Relaxed structures: Zn2SSe

Hydrostatic pressure was applied to Zn2SSe. The atoms and the lattice relaxed at each pressure.

Zn2SSe (P3m1), at 1 GPa, relaxed in PBE:
{"group": "P3m1", "cell": {"a": 3.928, "c": 12.872}, "sites": [["S", "1a", 0, 0, 0.9434], ["S", "1b", "1/3", "2/3", 0.1827], ["Se", "1b", "1/3", "2/3", 0.6914], ["Se", "1c", "2/3", "1/3", 0.4316], ["Zn", "1a", 0, 0, 0.7611], ["Zn", "1b", "1/3", "2/3", 0.0001], ["Zn", "1b", "1/3", "2/3", 0.5005], ["Zn", "1c", "2/3", "1/3", 0.2394]]}

Zn2SSe (P3m1), at 2 GPa, relaxed in PBE:
{"group": "P3m1", "cell": {"a": 3.908, "c": 12.813}, "sites": [["S", "1a", 0, 0, 0.9435], ["S", "1b", "1/3", "2/3", 0.1828], ["Se", "1b", "1/3", "2/3", 0.6913], ["Se", "1c", "2/3", "1/3", 0.4314], ["Zn", "1a", 0, 0, 0.7612], ["Zn", "1b", "1/3", "2/3", 0], ["Zn", "1b", "1/3", "2/3", 0.5005], ["Zn", "1c", "2/3", "1/3", 0.2393]]}

Zn2SSe (P3m1), at 3 GPa, relaxed in PBE:
{"group": "P3m1", "cell": {"a": 3.89, "c": 12.757}, "sites": [["S", "1a", 0, 0, 0.9436], ["S", "1b", "1/3", "2/3", 0.1828], ["Se", "1b", "1/3", "2/3", 0.6913], ["Se", "1c", "2/3", "1/3", 0.4313], ["Zn", "1a", 0, 0, 0.7613], ["Zn", "1b", "1/3", "2/3", 0], ["Zn", "1b", "1/3", "2/3", 0.5006], ["Zn", "1c", "2/3", "1/3", 0.2392]]}
